NaFeTiO4 (Pnma)

The starting structure is Materials Project mp-648745.

VASP relaxed the atoms and the lattice in PBE+U, with PBE PAW potentials (O, Na_pv, Ti_pv, Fe_pv), a 520 eV cutoff, Gaussian smearing of 0.05 eV, U = 5.3 eV on Fe d and 3×8×2 k-points along the computed cell's own vectors. r2SCAN was run once at that geometry, with no U, from the same starting spins. The spins are collinear and spin–orbit coupling is left out, so no moment has an orbital part. An atom's moment is the part within a sphere round it, so the atoms' moments needn't add up to the cell's. In a test, such moments on V to Ni lay typically 0.2 to 0.4 μB from measured ordered moments. In a test, a search of spin orders like the one below ended with antiparallel spins for three in four known antiferromagnets, and with parallel ones for seven in eight ferromagnets.

Computing times, on virtual CPUs of a shared Intel Xeon server
Method | k-points | Work | Runs | Total CPU time
PBE+U (VASP) | 3×8×2 | 1 cell of 28 atoms, relaxed | 6 | 3.5 h
r2SCAN (VASP) | 3×8×2 | 1 cell of 28 atoms, fixed geometry | 1 | 72 min
A total includes any relaxation, mostly from another method's geometry, and further runs for band edges, spin states, other properties or references, whose cells and meshes can differ.

The PBE+U formation energy is against the pure elements, each relaxed by the same method but with no U on Fe. It includes the fitted corrections of Wang et al. (2021) that the Materials Project uses: −0.687 eV for each O and −2.256 eV for each Fe. In a test on known compounds, such values lay typically 0.05 eV per atom from measured enthalpies, and over 0.18 in one case of ten. It doesn't show whether the crystal is stable against other compounds.

The crystal is orthorhombic (Pnma). Its 28-atom cell in fractional coordinates:
a, b, c = 9.324, 3.001, 11.427 Å; α, β, γ = 90°, 90°, 90°
O 0.6234 0.75 0.3077
O 0.3768 0.75 0.9074
O 0.6105 0.25 0.5421
O 0.1232 0.25 0.4074
O 0.3499 0.25 0.2685
O 0.6501 0.75 0.7315
O 0.1234 0.75 0.1923
O 0.8766 0.25 0.8077
O 0.8895 0.75 0.0421
O 0.3766 0.25 0.6923
O 0.1105 0.25 0.9579
O 0.6232 0.25 0.0925
O 0.3895 0.75 0.4579
O 0.8499 0.25 0.2315
O 0.8768 0.75 0.5926
O 0.1501 0.75 0.7685
Na 0.8928 0.75 0.3897
Na 0.6072 0.25 0.8897
Na 0.1072 0.25 0.6103
Na 0.3928 0.75 0.1103
Ti 0.2261 0.75 0.3385
Ti 0.2739 0.25 0.8385
Ti 0.7739 0.25 0.6615
Ti 0.7261 0.75 0.1615
Fe 0.4851 0.75 0.6187
Fe 0.0149 0.25 0.1187
Fe 0.9851 0.75 0.8813
Fe 0.5149 0.25 0.3813

Spin moments in μB, in the same order of atoms:
PBE+U: −0.15 0.00 0.09 0.00 −0.09 0.09 0.15 −0.15 0.09 0.15 −0.09 0.00 −0.09 0.09 0.00 −0.09 0.00 0.00 0.00 0.00 0.05 0.05 −0.05 −0.05 4.28 4.28 −4.28 −4.28
r2SCAN: −0.20 0.00 0.10 0.00 −0.12 0.12 0.20 −0.20 0.10 0.20 −0.10 0.00 −0.10 0.12 0.00 −0.12 0.00 0.00 0.00 0.00 0.06 0.06 −0.06 −0.06 4.10 4.10 −4.10 −4.10

Property | Method and value
Net spin moment of the 28-atom cell | PBE+U gives 0.00 μB, r2SCAN gives 0.00 μB
Formation energy | PBE+U gives −2.556 eV/atom
Volume | PBE+U gives 11.42 Å³ per atom

In PBE+U the state given has antiparallel spins that cancel, and a gap at the computed k-points. Its spins started with sizes of 5 μB on Fe. The crystal was first relaxed from a start with parallel spins, and two other patterns of signs were then tried at that geometry. The lower lay 11 meV per atom of Fe below the first state, so it was relaxed in its turn and is the one given. The first had parallel spins, with a net moment of 20.00 μB for this cell. An order that wasn't tried may lie lower. The relaxation kept the symmetry of the atoms and their starting spins. Any distortions of under 0.02 Å were then averaged out.

The measured lattice constant b is 2.9631 Å (Mandal et al., 2018), while PBE+U gives 3.001 Å. The measured lattice constant a is 9.17051 Å (Mandal et al., 2018), while PBE+U gives 9.324 Å. The measured lattice constant c is 10.7368 Å (Mandal et al., 2018), while PBE+U gives 11.427 Å.